Relaxed structures from a DFT study of Sn on La's site in LaAlO3 (R-3c)

They can include metastable forms and reference structures, such as a clean host or a free molecule. Learned potentials proposed many of the starting structures, and made any amorphous part.

A periodic cell (Al16La15O48Sn, net moment 1 μB), relaxed in HSE06:
80
Lattice="-5.3688 3.0997 8.7405 -5.3688 -3.0997 -8.7405 0 -6.1993 8.7405" pbc="T T T"
Al -5.369 -3.1 -8.727
Sn -5.37 -3.115 -5.047
O -5.122 -4.585 -3.342
O -6.784 -2.555 -3.324
O -4.192 -2.135 -3.326
Al -5.367 -3.1 -2.125
La -5.364 -6.233 -1.084
O -6.599 -4.082 -1.102
O -3.912 -3.685 -1.099
O -5.597 -1.562 -1.083
La -8.082 -1.546 -1.081
La -2.658 -1.528 -1.081
Al -5.373 0.001 0.007
O -5.176 -7.679 0.965
O -9.436 -0.96 0.984
O -1.489 -0.633 0.981
O -6.829 -5.599 1.142
O -4.137 -5.227 1.082
O -7.835 -3.09 1.065
La -5.372 -3.099 1.111
O -2.466 -3.107 1.127
O -4.132 -0.962 1.081
O -6.802 -0.577 1.146
Al -5.35 -6.241 2.178
Al -8.094 -1.548 2.179
Al -2.659 -1.517 2.177
O -3.875 -6.768 3.232
O -9.29 -2.566 3.233
O -6.526 -7.265 3.292
O -5.56 -4.678 3.3
La -2.695 -4.661 3.257
La -8.049 -4.641 3.258
O -3.914 -2.496 3.284
O -6.629 -2.16 3.285
O -1.188 -2.024 3.295
O -8.39 -0.032 3.31
La -5.361 -0.008 3.257
O -2.942 0.01 3.253
Al -2.698 -7.742 4.35
Al -10.723 -3.097 4.35
Al -5.368 -3.103 4.372
Al -2.685 1.532 4.351
O -7.833 -6.211 5.434
O -2.498 -6.195 5.44
La -5.371 -6.163 5.468
O -9.49 -4.028 5.455
O -4.114 -4.018 5.472
O -6.792 -3.72 5.475
O -1.433 -3.665 5.451
La -8.014 -1.573 5.469
La -2.721 -1.575 5.467
O -5.195 -1.543 5.453
O -6.836 0.6 5.451
O -4.113 0.943 5.46
Al -8.052 -4.655 6.551
Al -2.682 -4.649 6.551
Al -5.372 -0.003 6.551
O -9.31 -5.601 7.596
O -3.94 -5.609 7.627
O -1.243 -5.274 7.599
O -8.251 -3.102 7.644
O -6.615 -0.948 7.648
O -3.921 -0.622 7.629
O -5.555 1.542 7.618
O -6.622 -5.268 7.654
La -5.367 -3.103 7.684
O -2.873 -3.117 7.668
Al -8.047 -1.551 8.746
Al -2.685 -1.559 8.747
La -8.1 -4.673 9.839
La -2.646 -4.685 9.84
O -5.138 -4.64 9.816
O -6.822 -2.521 9.831
O -4.14 -2.124 9.835
La -5.359 0.047 9.839
Al -5.369 -3.102 10.914
O -6.606 -4.09 12.003
O -3.904 -3.69 12.006
O -5.603 -1.55 12.019
La -5.372 -3.102 14.205

A periodic cell (Al16La15O48Sn, charge -1), relaxed in HSE06:
80
Lattice="-5.3688 3.0997 8.7405 -5.3688 -3.0997 -8.7405 0 -6.1993 8.7405" pbc="T T T"
Al -5.368 -3.1 -8.734
Sn -5.368 -3.118 -5.44
Al -8.044 -1.555 -4.378
Al -2.69 -1.555 -4.378
O -5.186 -4.673 -3.248
O -6.82 -2.459 -3.239
O -4.088 -2.149 -3.234
Al -5.367 -3.101 -2.193
La -5.37 -6.2 -1.096
O -6.625 -4.042 -1.099
O -3.936 -3.721 -1.092
La -8.055 -1.553 -1.094
O -5.556 -1.56 -1.08
La -2.68 -1.551 -1.095
O -5.186 -7.707 1.031
O -9.45 -0.938 1.042
O -1.458 -0.635 1.044
O -6.806 -5.576 1.088
O -4.119 -5.25 1.099
O -7.859 -3.093 1.083
La -5.369 -3.102 1.09
O -2.497 -3.102 1.078
O -4.119 -0.937 1.093
O -6.79 -0.606 1.098
Al -5.368 -6.211 2.186
Al -8.06 -1.545 2.185
Al -2.674 -1.549 2.185
O -6.649 -7.09 3.268
O -3.915 -6.788 3.271
La -8.045 -4.663 3.273
O -5.556 -4.653 3.282
La -2.679 -4.642 3.274
O -9.295 -2.518 3.264
O -3.944 -2.496 3.264
O -6.619 -2.175 3.274
O -1.285 -2.227 3.275
O -8.185 -0.009 3.285
La -5.38 -0.001 3.273
O -2.9 -0.01 3.282
Al -5.368 -3.102 4.37
Al -0.002 -3.094 4.363
La -5.37 -6.229 5.441
O -2.487 -6.194 5.449
La -8.075 -1.541 5.443
La -2.662 -1.543 5.44
O -7.865 -6.187 5.454
O -9.486 -4.036 5.456
O -4.123 -4.043 5.461
O -6.804 -3.697 5.47
O -1.434 -3.713 5.473
O -5.166 -1.545 5.451
O -6.796 0.615 5.464
O -4.116 0.944 5.465
Al -2.687 -4.654 6.553
Al -8.053 -4.648 6.553
Al -5.365 -0.005 6.552
O -9.309 -5.592 7.627
O -3.935 -5.601 7.635
O -6.617 -5.266 7.645
O -1.252 -5.273 7.637
La -5.367 -3.102 7.647
O -6.619 -0.952 7.637
O -3.934 -0.619 7.643
O -5.552 1.539 7.646
O -8.248 -3.11 7.654
O -2.879 -3.111 7.655
Al -5.364 -6.199 8.737
Al -8.053 -1.556 8.737
Al -2.688 -1.551 8.738
La -8.08 -4.67 9.849
O -5.162 -4.642 9.819
O -6.808 -2.496 9.831
O -4.125 -2.144 9.838
La -2.658 -4.668 9.851
La -5.37 0.027 9.85
Al -5.368 -3.102 10.92
O -6.616 -4.044 12.008
O -3.939 -3.72 12.015
O -5.557 -1.566 12.027
La -5.368 -3.103 14.2

A periodic cell (Al16La15O48Sn, charge +1), relaxed in DD-RSH-CAM:
80
Lattice="-5.3688 3.0997 8.7405 -5.3688 -3.0997 -8.7405 0 -6.1993 8.7405" pbc="T T T"
Sn -5.367 -3.102 -4.898
O -5.073 -4.56 -3.332
O -6.782 -2.617 -3.323
O -4.244 -2.11 -3.329
Al -5.367 -3.102 -2.064
La -5.353 -6.239 -1.082
O -6.583 -4.092 -1.066
O -3.906 -3.66 -1.067
O -5.616 -1.564 -1.057
La -8.093 -1.548 -1.081
La -2.656 -1.519 -1.08
Al -8.046 -4.669 0.018
Al -2.674 -4.639 0.017
Al -5.385 -0.002 0.018
O -5.141 -7.688 0.932
O -9.459 -0.996 0.941
O -1.503 -0.602 0.941
O -4.13 -5.221 1.08
O -7.83 -3.105 1.073
La -5.37 -3.101 1.13
O -4.143 -0.963 1.081
O -6.832 -5.644 1.196
O -2.429 -3.092 1.187
O -6.835 -0.56 1.198
Al -5.313 -6.272 2.165
Al -8.142 -1.562 2.166
Al -2.647 -1.47 2.166
O -3.854 -6.747 3.223
O -9.285 -2.592 3.223
O -2.966 0.023 3.237
O -6.356 -7.528 3.294
O -5.567 -4.704 3.315
La -2.703 -4.666 3.253
La -8.052 -4.631 3.255
O -3.886 -2.485 3.308
O -6.652 -2.136 3.308
O -1.044 -1.747 3.295
O -8.701 -0.04 3.301
La -5.348 -0.008 3.256
Al -2.726 -7.717 4.348
Al -10.688 -3.083 4.349
Al -5.368 -3.103 4.384
Al -2.692 1.495 4.351
O -7.795 -6.239 5.384
O -2.507 -6.193 5.44
O -9.481 -4.027 5.448
O -1.432 -3.624 5.392
O -6.877 0.574 5.393
La -5.367 -6.125 5.494
O -4.107 -4 5.484
O -6.779 -3.74 5.484
La -7.989 -1.596 5.495
O -5.217 -1.551 5.471
La -2.754 -1.586 5.492
O -4.113 0.93 5.453
Al -8.047 -4.665 6.541
Al -2.677 -4.641 6.541
Al -5.382 -0.002 6.541
O -9.303 -5.614 7.555
O -3.944 -5.596 7.632
O -1.231 -5.257 7.556
O -8.239 -3.099 7.639
O -6.626 -0.926 7.649
O -3.929 -0.629 7.633
O -5.574 1.549 7.568
O -6.633 -5.287 7.655
La -5.368 -3.102 7.694
O -2.85 -3.113 7.661
La -8.092 -4.66 9.817
La -2.665 -4.682 9.82
O -5.159 -4.64 9.812
O -6.81 -2.508 9.82
O -4.134 -2.145 9.822
La -5.352 0.03 9.815
Al -5.368 -3.102 10.904
O -6.623 -4.11 11.99
O -3.873 -3.691 11.991
O -5.613 -1.52 11.998
La -5.368 -3.104 14.196
Al -5.368 -3.1 17.465

A periodic cell (Al16La15O48Sn, net moment 1 μB), relaxed in DD-RSH-CAM:
80
Lattice="-5.3688 3.0997 8.7405 -5.3688 -3.0997 -8.7405 0 -6.1993 8.7405" pbc="T T T"
Al -5.369 -3.1 -8.729
Sn -5.369 -3.113 -5.002
O -5.119 -4.58 -3.349
O -6.779 -2.563 -3.335
O -4.201 -2.137 -3.339
Al -5.367 -3.1 -2.113
La -5.359 -6.235 -1.08
O -6.599 -4.077 -1.103
O -3.914 -3.685 -1.101
O -5.592 -1.562 -1.086
La -8.086 -1.543 -1.079
La -2.654 -1.522 -1.079
Al -5.372 0 0.005
O -5.184 -7.682 0.966
O -9.434 -0.957 0.982
O -1.485 -0.64 0.978
O -6.829 -5.592 1.143
O -4.132 -5.232 1.08
O -7.841 -3.092 1.066
La -5.373 -3.104 1.116
O -2.473 -3.11 1.131
O -4.133 -0.959 1.081
O -6.795 -0.584 1.146
Al -5.351 -6.241 2.179
Al -8.095 -1.547 2.181
Al -2.658 -1.516 2.179
O -3.874 -6.769 3.225
O -9.291 -2.567 3.229
O -2.941 0.014 3.245
O -6.534 -7.241 3.297
O -5.551 -4.673 3.301
La -2.696 -4.659 3.254
La -8.045 -4.638 3.256
O -3.92 -2.49 3.288
O -6.628 -2.168 3.287
O -1.198 -2.034 3.3
O -8.368 -0.036 3.313
La -5.36 -0.007 3.257
Al -2.696 -7.74 4.344
Al -10.722 -3.1 4.345
Al -2.688 1.534 4.345
Al -5.367 -3.103 4.376
O -7.84 -6.214 5.437
O -2.511 -6.195 5.437
La -5.377 -6.156 5.467
O -9.486 -4.02 5.451
O -4.111 -4.012 5.474
O -6.788 -3.728 5.475
O -1.428 -3.67 5.451
La -8.006 -1.575 5.47
La -2.728 -1.586 5.468
O -5.205 -1.544 5.456
O -6.836 0.606 5.453
O -4.106 0.931 5.455
Al -8.052 -4.654 6.551
Al -2.683 -4.65 6.55
Al -5.371 -0.003 6.551
O -9.313 -5.591 7.592
O -3.943 -5.601 7.628
O -1.247 -5.279 7.592
O -8.242 -3.101 7.643
O -6.619 -0.938 7.649
O -3.925 -0.627 7.63
O -5.545 1.542 7.611
O -6.626 -5.275 7.654
La -5.365 -3.101 7.689
O -2.862 -3.117 7.667
Al -8.048 -1.551 8.746
Al -2.685 -1.558 8.746
La -8.102 -4.68 9.843
La -2.644 -4.684 9.847
O -5.147 -4.64 9.816
O -6.819 -2.517 9.829
O -4.137 -2.131 9.832
La -5.365 0.045 9.844
Al -5.37 -3.102 10.91
O -6.606 -4.085 12.001
O -3.907 -3.689 12.003
O -5.598 -1.551 12.015
La -5.372 -3.105 14.2

A periodic cell (Al16La15O48Sn, charge -1), relaxed in DD-RSH-CAM:
80
Lattice="-5.3688 3.0997 8.7405 -5.3688 -3.0997 -8.7405 0 -6.1993 8.7405" pbc="T T T"
Al -5.368 -3.1 -8.735
Sn -5.366 -3.116 -5.438
Al -8.044 -1.554 -4.378
Al -2.69 -1.556 -4.378
O -5.195 -4.674 -3.247
O -6.817 -2.453 -3.238
O -4.083 -2.157 -3.234
Al -5.367 -3.101 -2.192
La -5.369 -6.199 -1.095
O -6.628 -4.035 -1.098
O -3.938 -3.728 -1.091
La -8.055 -1.554 -1.095
O -5.546 -1.559 -1.081
La -2.679 -1.55 -1.095
O -5.195 -7.707 1.03
O -9.446 -0.933 1.04
O -1.454 -0.644 1.042
O -6.803 -5.57 1.088
O -4.115 -5.257 1.098
O -7.868 -3.094 1.083
La -5.371 -3.103 1.09
O -2.506 -3.103 1.079
O -4.116 -0.931 1.093
O -6.786 -0.613 1.096
Al -5.368 -6.211 2.185
Al -8.059 -1.545 2.185
Al -2.674 -1.55 2.185
O -6.655 -7.08 3.269
O -3.918 -6.793 3.272
La -8.043 -4.663 3.273
O -5.547 -4.652 3.281
La -2.678 -4.643 3.274
O -9.299 -2.51 3.264
O -3.947 -2.489 3.265
O -6.622 -2.181 3.274
O -1.289 -2.235 3.275
O -8.173 -0.009 3.284
La -5.379 0 3.274
O -2.892 -0.009 3.282
Al -5.368 -3.102 4.369
Al -0.003 -3.095 4.363
La -5.37 -6.23 5.44
O -2.496 -6.195 5.45
La -8.075 -1.542 5.443
La -2.665 -1.542 5.441
O -7.874 -6.187 5.455
O -9.483 -4.029 5.456
O -4.119 -4.036 5.461
O -6.8 -3.705 5.469
O -1.431 -3.72 5.472
O -5.175 -1.546 5.452
O -6.792 0.621 5.464
O -4.112 0.937 5.464
Al -2.687 -4.655 6.553
Al -8.053 -4.647 6.554
Al -5.365 -0.005 6.552
O -9.312 -5.585 7.628
O -3.939 -5.592 7.636
O -6.62 -5.272 7.645
O -1.256 -5.279 7.636
La -5.367 -3.1 7.647
O -6.623 -0.943 7.637
O -3.937 -0.626 7.643
O -5.543 1.539 7.645
O -8.239 -3.109 7.653
O -2.871 -3.11 7.654
Al -5.364 -6.199 8.737
Al -8.053 -1.556 8.737
Al -2.688 -1.551 8.738
O -5.171 -4.642 9.82
O -6.805 -2.49 9.831
O -4.12 -2.154 9.837
La -5.37 0.024 9.849
La -8.083 -4.67 9.85
La -2.657 -4.67 9.851
Al -5.368 -3.102 10.921
O -6.619 -4.036 12.009
O -3.943 -3.726 12.015
O -5.549 -1.566 12.026
La -5.369 -3.104 14.2
